HfTiNbN3 (Cmmm)

HfTiNbN3 was modelled from HfTiNbN3 (I4mm; itself made from NbN by substitution) by rearranging the Ti and Hf atoms into a pattern of space group Cmmm.

We optimised the atoms and lattice with plane-wave PBEsol in VASP, keeping the symmetry. For comparison we relaxed it with the machine-learned potential MACE-MPA-0.

Computing times, on virtual CPUs of a shared server
Method | k-points | One run
PBEsol (VASP) | 7×7×7 | 3.4 min on 4 CPUs
r2SCAN (VASP) | 7×7×7 | 8.7 min on 4 CPUs
MACE-MPA-0 | n/a | under 1 s on 1 CPU
One run is the wall time to compute the 12-atom cell from scratch, at fixed geometry with those k-points, plus any analysis of its bands, orbitals and charges, which differs between methods.

A machine-learned potential finds that this structure, once disturbed, distorts and gains at least 6 meV per atom. The density of states is a broadened average over interpolated bands, and can be 20% or more from the value at the Fermi level itself.

Property | PBEsol | MACE-MPA-0
Formation energy (eV/atom) | −1.707 | −1.508
Volume per atom (Å³) | 10.45 | 10.83
Bulk modulus (GPa) | n/a | 279
Density of states within 0.4 eV of E_F (states/eV per atom) | 0.44 | n/a

It has no band gap in PBEsol, and the states at the Fermi level are mainly Ti d and Nb d.

At 0 K, MACE-MPA-0 finds it unstable, with imaginary vibration at the zone centre (down to 34i cm⁻¹). In PBEsol another ordering, of space group I4mm, lies 8 meV/atom lower.

The crystal is orthorhombic (Cmmm). Its primitive cell in extended XYZ format, in Å:
12
Lattice="-4.3743 0 0 0 0 4.3709 2.1872 6.5593 0" pbc="T T T"
N 0 0.066 0
N -2.187 0.093 2.185
N -2.187 2.298 0
N 0 2.298 2.185
N -2.187 4.503 2.185
N 0 4.53 0
Ti -2.187 4.455 0
Ti -2.187 0.141 0
Hf 0 4.46 2.185
Hf 0 0.136 2.185
Nb -2.187 2.298 2.185
Nb 0 2.298 0